Relaxed structures: Sr2Ir2AlSi

Biaxial strain was applied to Sr2Ir2AlSi in the (001) plane. Positive strain is tensile. Indices refer to the conventional cell of the ordered crystal (P4mm). The atoms and the rest of the lattice relaxed, so that the only stress is the imposed one.

Sr2Ir2AlSi (P4mm), relaxed in LDA (GPAW):
{"group": "P4mm", "cell": {"a": 4.199, "c": 7.564}, "sites": [["Al", "1a", 0, 0, 0.5149], ["Ir", "2c", 0, 0.5, 0.6868], ["Si", "1b", 0.5, 0.5, 0.8355], ["Sr", "1a", 0, 0, 0.998], ["Sr", "1b", 0.5, 0.5, 0.356]]}

Sr2Ir2AlSi (P4mm), relaxed in TM (VASP):
{"group": "P4mm", "cell": {"a": 4.231, "c": 7.692}, "sites": [["Al", "1a", 0, 0, 0.517], ["Ir", "2c", 0, 0.5, 0.6866], ["Si", "1b", 0.5, 0.5, 0.8334], ["Sr", "1a", 0, 0, 0.9968], ["Sr", "1b", 0.5, 0.5, 0.3576]]}

Sr2Ir2AlSi (P4mm), relaxed in SCAN (VASP):
{"group": "P4mm", "cell": {"a": 4.224, "c": 7.828}, "sites": [["Al", "1a", 0, 0, 0.5235], ["Ir", "2c", 0, 0.5, 0.6864], ["Si", "1b", 0.5, 0.5, 0.8272], ["Sr", "1a", 0, 0, 0.9908], ["Sr", "1b", 0.5, 0.5, 0.3636]]}

Sr2Ir2AlSi (P4mm), relaxed in HSE12 (our DFT code):
{"group": "P4mm", "cell": {"a": 4.235, "c": 7.947}, "sites": [["Al", "1a", 0, 0, 0.5263], ["Ir", "2c", 0, 0.5, 0.6869], ["Si", "1b", 0.5, 0.5, 0.8224], ["Sr", "1a", 0, 0, 0.9911], ["Sr", "1b", 0.5, 0.5, 0.3643]]}

Sr2Ir2AlSi (P4mm), relaxed in vdW-DF-cx (SIESTA):
{"group": "P4mm", "cell": {"a": 4.262, "c": 7.517}, "sites": [["Al", "1a", 0, 0, 0.5093], ["Ir", "2c", 0, 0.5, 0.6867], ["Si", "1b", 0.5, 0.5, 0.8407], ["Sr", "1a", 0, 0, 0.9993], ["Sr", "1b", 0.5, 0.5, 0.3554]]}

Sr2Ir2AlSi (P4mm), -1.5% biaxial strain in the (001) plane, relaxed in r2SCAN (our DFT code):
{"group": "P4mm", "cell": {"a": 4.192, "c": 8.099}, "sites": [["Al", "1a", 0, 0, 0.5263], ["Ir", "2c", 0, 0.5, 0.6864], ["Si", "1b", 0.5, 0.5, 0.8244], ["Sr", "1a", 0, 0, 0.9897], ["Sr", "1b", 0.5, 0.5, 0.3648]]}

Sr2Ir2AlSi (P4mm), -1.5% biaxial strain in the (001) plane, relaxed in PBEsol (our DFT code):
{"group": "P4mm", "cell": {"a": 4.165, "c": 7.823}, "sites": [["Al", "1a", 0, 0, 0.5176], ["Ir", "2c", 0, 0.5, 0.687], ["Si", "1b", 0.5, 0.5, 0.8327], ["Sr", "1a", 0, 0, 0.9956], ["Sr", "1b", 0.5, 0.5, 0.3582]]}

Sr2Ir2AlSi (P4mm), -1.5% biaxial strain in the (001) plane, relaxed in LDA (GPAW):
{"group": "P4mm", "cell": {"a": 4.136, "c": 7.698}, "sites": [["Al", "1a", 0, 0, 0.5152], ["Ir", "2c", 0, 0.5, 0.6868], ["Si", "1b", 0.5, 0.5, 0.8357], ["Sr", "1a", 0, 0, 0.9981], ["Sr", "1b", 0.5, 0.5, 0.3554]]}

Sr2Ir2AlSi (P4mm), -1.5% biaxial strain in the (001) plane, relaxed in TM (VASP):
{"group": "P4mm", "cell": {"a": 4.168, "c": 7.835}, "sites": [["Al", "1a", 0, 0, 0.5175], ["Ir", "2c", 0, 0.5, 0.6866], ["Si", "1b", 0.5, 0.5, 0.8334], ["Sr", "1a", 0, 0, 0.9965], ["Sr", "1b", 0.5, 0.5, 0.3574]]}

Sr2Ir2AlSi (P4mm), -1.5% biaxial strain in the (001) plane, relaxed in SCAN (VASP):
{"group": "P4mm", "cell": {"a": 4.16, "c": 7.969}, "sites": [["Al", "1a", 0, 0, 0.5242], ["Ir", "2c", 0, 0.5, 0.6864], ["Si", "1b", 0.5, 0.5, 0.827], ["Sr", "1a", 0, 0, 0.9903], ["Sr", "1b", 0.5, 0.5, 0.3637]]}

Sr2Ir2AlSi (P4mm), -1.5% biaxial strain in the (001) plane, relaxed in HSE06 (our DFT code):
{"group": "P4mm", "cell": {"a": 4.178, "c": 8.226}, "sites": [["Al", "1a", 0, 0, 0.5299], ["Ir", "2c", 0, 0.5, 0.6864], ["Si", "1b", 0.5, 0.5, 0.8202], ["Sr", "1a", 0, 0, 0.9882], ["Sr", "1b", 0.5, 0.5, 0.3668]]}

Sr2Ir2AlSi (P4mm), -1.5% biaxial strain in the (001) plane, relaxed in HSE12 (our DFT code):
{"group": "P4mm", "cell": {"a": 4.175, "c": 8.249}, "sites": [["Al", "1a", 0, 0, 0.5312], ["Ir", "2c", 0, 0.5, 0.6864], ["Si", "1b", 0.5, 0.5, 0.8188], ["Sr", "1a", 0, 0, 0.9874], ["Sr", "1b", 0.5, 0.5, 0.3678]]}

Sr2Ir2AlSi (P4mm), -1.5% biaxial strain in the (001) plane, relaxed in vdW-DF-cx (SIESTA):
{"group": "P4mm", "cell": {"a": 4.197, "c": 7.644}, "sites": [["Al", "1a", 0, 0, 0.5097], ["Ir", "2c", 0, 0.5, 0.6867], ["Si", "1b", 0.5, 0.5, 0.8405], ["Sr", "1a", 0, 0, 0.9995], ["Sr", "1b", 0.5, 0.5, 0.355]]}

Sr2Ir2AlSi (P4mm), -3% biaxial strain in the (001) plane, relaxed in r2SCAN (our DFT code):
{"group": "P4mm", "cell": {"a": 4.128, "c": 8.491}, "sites": [["Al", "1a", 0, 0, 0.5319], ["Ir", "2c", 0, 0.5, 0.6862], ["Si", "1b", 0.5, 0.5, 0.8204], ["Sr", "1a", 0, 0, 0.9857], ["Sr", "1b", 0.5, 0.5, 0.3677]]}

Sr2Ir2AlSi (P4mm), -3% biaxial strain in the (001) plane, relaxed in PBEsol (our DFT code):
{"group": "P4mm", "cell": {"a": 4.102, "c": 8.018}, "sites": [["Al", "1a", 0, 0, 0.5188], ["Ir", "2c", 0, 0.5, 0.6869], ["Si", "1b", 0.5, 0.5, 0.8324], ["Sr", "1a", 0, 0, 0.9951], ["Sr", "1b", 0.5, 0.5, 0.3579]]}

Sr2Ir2AlSi (P4mm), -3% biaxial strain in the (001) plane, relaxed in LDA (GPAW):
{"group": "P4mm", "cell": {"a": 4.073, "c": 7.865}, "sites": [["Al", "1a", 0, 0, 0.5158], ["Ir", "2c", 0, 0.5, 0.6868], ["Si", "1b", 0.5, 0.5, 0.8359], ["Sr", "1a", 0, 0, 0.9981], ["Sr", "1b", 0.5, 0.5, 0.3546]]}

Sr2Ir2AlSi (P4mm), -3% biaxial strain in the (001) plane, relaxed in TM (VASP):
{"group": "P4mm", "cell": {"a": 4.104, "c": 8.058}, "sites": [["Al", "1a", 0, 0, 0.5194], ["Ir", "2c", 0, 0.5, 0.6864], ["Si", "1b", 0.5, 0.5, 0.8325], ["Sr", "1a", 0, 0, 0.9955], ["Sr", "1b", 0.5, 0.5, 0.3577]]}

Sr2Ir2AlSi (P4mm), -3% biaxial strain in the (001) plane, relaxed in SCAN (VASP):
{"group": "P4mm", "cell": {"a": 4.097, "c": 8.359}, "sites": [["Al", "1a", 0, 0, 0.5299], ["Ir", "2c", 0, 0.5, 0.6861], ["Si", "1b", 0.5, 0.5, 0.8223], ["Sr", "1a", 0, 0, 0.9861], ["Sr", "1b", 0.5, 0.5, 0.3675]]}

Sr2Ir2AlSi (P4mm), -3% biaxial strain in the (001) plane, relaxed in HSE06 (our DFT code):
{"group": "P4mm", "cell": {"a": 4.115, "c": 8.578}, "sites": [["Al", "1a", 0, 0, 0.5349], ["Ir", "2c", 0, 0.5, 0.6865], ["Si", "1b", 0.5, 0.5, 0.8176], ["Sr", "1a", 0, 0, 0.9837], ["Sr", "1b", 0.5, 0.5, 0.3687]]}

Sr2Ir2AlSi (P4mm), -3% biaxial strain in the (001) plane, relaxed in HSE12 (our DFT code):
{"group": "P4mm", "cell": {"a": 4.112, "c": 8.617}, "sites": [["Al", "1a", 0, 0, 0.5369], ["Ir", "2c", 0, 0.5, 0.6865], ["Si", "1b", 0.5, 0.5, 0.8155], ["Sr", "1a", 0, 0, 0.9817], ["Sr", "1b", 0.5, 0.5, 0.3709]]}

Sr2Ir2AlSi (P4mm), -3% biaxial strain in the (001) plane, relaxed in vdW-DF-cx (SIESTA) (doubtful: it relaxed to a cell whose proportions differ from the given one's by over 8%):
{"group": "P4mm", "cell": {"a": 4.133, "c": 7.788}, "sites": [["Al", "1a", 0, 0, 0.5099], ["Ir", "2c", 0, 0.5, 0.6867], ["Si", "1b", 0.5, 0.5, 0.8408], ["Sr", "1a", 0, 0, 0.9997], ["Sr", "1b", 0.5, 0.5, 0.3541]]}

Sr2Ir2AlSi (P4mm), -4.5% biaxial strain in the (001) plane, relaxed in r2SCAN (our DFT code):
{"group": "P4mm", "cell": {"a": 4.064, "c": 8.766}, "sites": [["Al", "1a", 0, 0, 0.534], ["Ir", "2c", 0, 0.5, 0.6865], ["Si", "1b", 0.5, 0.5, 0.8199], ["Sr", "1a", 0, 0, 0.984], ["Sr", "1b", 0.5, 0.5, 0.3671]]}

Sr2Ir2AlSi (P4mm), -4.5% biaxial strain in the (001) plane, relaxed in PBEsol (our DFT code):
{"group": "P4mm", "cell": {"a": 4.038, "c": 8.313}, "sites": [["Al", "1a", 0, 0, 0.5215], ["Ir", "2c", 0, 0.5, 0.6869], ["Si", "1b", 0.5, 0.5, 0.8312], ["Sr", "1a", 0, 0, 0.9935], ["Sr", "1b", 0.5, 0.5, 0.358]]}

Sr2Ir2AlSi (P4mm), -4.5% biaxial strain in the (001) plane, relaxed in LDA (GPAW):
{"group": "P4mm", "cell": {"a": 4.01, "c": 8.14}, "sites": [["Al", "1a", 0, 0, 0.518], ["Ir", "2c", 0, 0.5, 0.6868], ["Si", "1b", 0.5, 0.5, 0.835], ["Sr", "1a", 0, 0, 0.9972], ["Sr", "1b", 0.5, 0.5, 0.3542]]}

Sr2Ir2AlSi (P4mm), -4.5% biaxial strain in the (001) plane, relaxed in TM (VASP):
{"group": "P4mm", "cell": {"a": 4.041, "c": 8.37}, "sites": [["Al", "1a", 0, 0, 0.5222], ["Ir", "2c", 0, 0.5, 0.6865], ["Si", "1b", 0.5, 0.5, 0.8314], ["Sr", "1a", 0, 0, 0.9937], ["Sr", "1b", 0.5, 0.5, 0.3577]]}

Sr2Ir2AlSi (P4mm), -4.5% biaxial strain in the (001) plane, relaxed in SCAN (VASP):
{"group": "P4mm", "cell": {"a": 4.034, "c": 8.645}, "sites": [["Al", "1a", 0, 0, 0.5327], ["Ir", "2c", 0, 0.5, 0.6864], ["Si", "1b", 0.5, 0.5, 0.8213], ["Sr", "1a", 0, 0, 0.9836], ["Sr", "1b", 0.5, 0.5, 0.3677]]}

Sr2Ir2AlSi (P4mm), -4.5% biaxial strain in the (001) plane, relaxed in HSE06 (our DFT code):
{"group": "P4mm", "cell": {"a": 4.051, "c": 8.782}, "sites": [["Al", "1a", 0, 0, 0.5358], ["Ir", "2c", 0, 0.5, 0.6868], ["Si", "1b", 0.5, 0.5, 0.8182], ["Sr", "1a", 0, 0, 0.9829], ["Sr", "1b", 0.5, 0.5, 0.3674]]}

Sr2Ir2AlSi (P4mm), -4.5% biaxial strain in the (001) plane, relaxed in HSE12 (our DFT code):
{"group": "P4mm", "cell": {"a": 4.048, "c": 8.792}, "sites": [["Al", "1a", 0, 0, 0.5369], ["Ir", "2c", 0, 0.5, 0.6868], ["Si", "1b", 0.5, 0.5, 0.8171], ["Sr", "1a", 0, 0, 0.9823], ["Sr", "1b", 0.5, 0.5, 0.3681]]}

Sr2Ir2AlSi (P4mm), -4.5% biaxial strain in the (001) plane, relaxed in vdW-DF-cx (SIESTA) (doubtful: it relaxed to a cell whose proportions differ from the given one's by over 8%):
{"group": "P4mm", "cell": {"a": 4.069, "c": 7.988}, "sites": [["Al", "1a", 0, 0, 0.511], ["Ir", "2c", 0, 0.5, 0.6866], ["Si", "1b", 0.5, 0.5, 0.8406], ["Sr", "1a", 0, 0, 0.9998], ["Sr", "1b", 0.5, 0.5, 0.3534]]}

Sr2Ir2AlSi (P4mm), -4.5% biaxial strain in the (001) plane, other dimensions held, relaxed in r2SCAN (our DFT code):
{"group": "P4mm", "cell": {"a": 4.064, "c": 7.878}, "sites": [["Al", "1a", 0, 0, 0.5155], ["Ir", "2c", 0, 0.5, 0.6868], ["Si", "1b", 0.5, 0.5, 0.8367], ["Sr", "1a", 0, 0, 0.0011], ["Sr", "1b", 0.5, 0.5, 0.3511]]}

Sr2Ir2AlSi (P4mm), -4.5% biaxial strain in the (001) plane, other dimensions held, relaxed in PBEsol (our DFT code):
{"group": "P4mm", "cell": {"a": 4.038, "c": 7.682}, "sites": [["Al", "1a", 0, 0, 0.5081], ["Ir", "2c", 0, 0.5, 0.6873], ["Si", "1b", 0.5, 0.5, 0.844], ["Sr", "1a", 0, 0, 0.0052], ["Sr", "1b", 0.5, 0.5, 0.3461]]}

Sr2Ir2AlSi (P4mm), -4.5% biaxial strain in the (001) plane, other dimensions held, relaxed in LDA (GPAW):
{"group": "P4mm", "cell": {"a": 4.01, "c": 7.565}, "sites": [["Al", "1a", 0, 0, 0.5056], ["Ir", "2c", 0, 0.5, 0.6871], ["Si", "1b", 0.5, 0.5, 0.847], ["Sr", "1a", 0, 0, 0.0078], ["Sr", "1b", 0.5, 0.5, 0.3433]]}

Sr2Ir2AlSi (P4mm), -4.5% biaxial strain in the (001) plane, other dimensions held, relaxed in TM (VASP):
{"group": "P4mm", "cell": {"a": 4.041, "c": 7.687}, "sites": [["Al", "1a", 0, 0, 0.508], ["Ir", "2c", 0, 0.5, 0.6869], ["Si", "1b", 0.5, 0.5, 0.8448], ["Sr", "1a", 0, 0, 0.0061], ["Sr", "1b", 0.5, 0.5, 0.3454]]}

Sr2Ir2AlSi (P4mm), -4.5% biaxial strain in the (001) plane, other dimensions held, relaxed in SCAN (VASP):
{"group": "P4mm", "cell": {"a": 4.034, "c": 7.828}, "sites": [["Al", "1a", 0, 0, 0.5152], ["Ir", "2c", 0, 0.5, 0.6867], ["Si", "1b", 0.5, 0.5, 0.8372], ["Sr", "1a", 0, 0, 0.0005], ["Sr", "1b", 0.5, 0.5, 0.3517]]}

Sr2Ir2AlSi (P4mm), -4.5% biaxial strain in the (001) plane, other dimensions held, relaxed in HSE06 (our DFT code):
{"group": "P4mm", "cell": {"a": 4.051, "c": 7.925}, "sites": [["Al", "1a", 0, 0, 0.5171], ["Ir", "2c", 0, 0.5, 0.6871], ["Si", "1b", 0.5, 0.5, 0.8343], ["Sr", "1a", 0, 0, 0.0008], ["Sr", "1b", 0.5, 0.5, 0.3516]]}

Sr2Ir2AlSi (P4mm), -4.5% biaxial strain in the (001) plane, other dimensions held, relaxed in HSE12 (our DFT code):
{"group": "P4mm", "cell": {"a": 4.048, "c": 7.922}, "sites": [["Al", "1a", 0, 0, 0.518], ["Ir", "2c", 0, 0.5, 0.6871], ["Si", "1b", 0.5, 0.5, 0.8333], ["Sr", "1a", 0, 0, 0.0004], ["Sr", "1b", 0.5, 0.5, 0.3522]]}

Sr2Ir2AlSi (P4mm), -4.5% biaxial strain in the (001) plane, other dimensions held, relaxed in vdW-DF-cx (SIESTA):
{"group": "P4mm", "cell": {"a": 4.069, "c": 7.518}, "sites": [["Al", "1a", 0, 0, 0.5012], ["Ir", "2c", 0, 0.5, 0.687], ["Si", "1b", 0.5, 0.5, 0.851], ["Sr", "1a", 0, 0, 0.0082], ["Sr", "1b", 0.5, 0.5, 0.3437]]}
